Relaxed structures: CdHgSSe

In CdHgSSe, every Hg atom was replaced by Be, Mg, Zn or Pb. Each began in the structure of CdHgSSe, and the atoms and the lattice relaxed within its symmetry.

CdBeSSe (R3m), relaxed in PBEsol (GPAW):
{"group": "R3m", "cell": {"a": 3.81, "c": 19.631}, "sites": [["Be", "3a", 0, 0, 0.4976], ["Cd", "3a", 0, 0, 0.0086], ["S", "3a", 0, 0, 0.1347], ["Se", "3a", 0, 0, 0.6092]]}

CdPbSSe (R3m), unstable to distortion according to a learned potential, relaxed in PBEsol (GPAW):
{"group": "R3m", "cell": {"a": 4.316, "c": 23.195}, "sites": [["Cd", "3a", 0, 0, 0.9965], ["Pb", "3a", 0, 0, 0.5006], ["S", "3a", 0, 0, 0.8863], ["Se", "3a", 0, 0, 0.3666]]}

CdPbSSe (R3m), held on the lattice of CdHgSSe, relaxed in PBEsol (GPAW):
{"group": "R3m", "cell": {"a": 4.234, "c": 20.7}, "sites": [["Cd", "3a", 0, 0, 0.0009], ["Pb", "3a", 0, 0, 0.5011], ["S", "3a", 0, 0, 0.8839], ["Se", "3a", 0, 0, 0.3641]]}
